Relaxed structures: Au2AgSn

Films of Au2AgSn with (001) faces were cut to different thicknesses. Each has the bulk's composition, and bare surfaces. Indices refer to the conventional cell of the ordered crystal (Cmcm). The in-plane lattice was held at the bulk's, and all atoms relaxed.

The (001) surface of Au2AgSn (Cmcm), 4.9 Å film, relaxed in PBEsol (GPAW):
8
Lattice="5.9117 -0.0075 0 -2.9323 5.1135 0 0 0 15.4592" pbc="T T F"
Ag 1.339 0.768 6.419
Au 4.309 0.75 6.531
Sn -0.112 3.333 6.51
Au 2.823 3.34 6.531
Au 0.156 1.766 8.928
Sn 3.092 1.773 8.949
Au -1.329 4.356 8.928
Ag 1.641 4.338 9.04

The (001) surface of Au2AgSn (Cmcm), 7.4 Å film, relaxed in PBEsol (GPAW):
12
Lattice="5.9117 -0.0075 0 -2.9323 5.1135 0 0 0 17.9183" pbc="T T F"
Sn -0.492 3.115 6.385
Au 3.854 0.511 6.5
Au 2.388 3.068 6.5
Ag 0.85 0.487 6.604
Sn 3.401 1.95 8.959
Au 0.533 2.084 8.959
Au -0.864 4.521 8.959
Ag 2.159 4.636 8.959
Ag 0.85 0.487 11.314
Au 3.854 0.511 11.418
Au 2.388 3.068 11.418
Sn -0.492 3.115 11.533

The (001) surface of Au2AgSn (Cmcm), 9.8 Å film, relaxed in PBEsol (GPAW):
16
Lattice="5.9117 -0.0075 0 -2.9323 5.1135 0 0 0 20.3775" pbc="T T F"
Au 4.288 0.74 6.544
Ag 1.313 0.753 6.516
Sn -0.132 3.322 6.505
Au 2.805 3.327 6.544
Sn 2.998 1.719 8.924
Au 0.087 1.768 8.979
Au -1.362 4.295 8.979
Ag 1.631 4.333 9.018
Ag 1.348 0.773 11.359
Au 4.342 0.811 11.399
Au 2.893 3.338 11.399
Sn -0.019 3.387 11.453
Au 0.175 1.779 13.833
Au -1.308 4.366 13.833
Sn 3.112 1.784 13.873
Ag 1.667 4.353 13.861
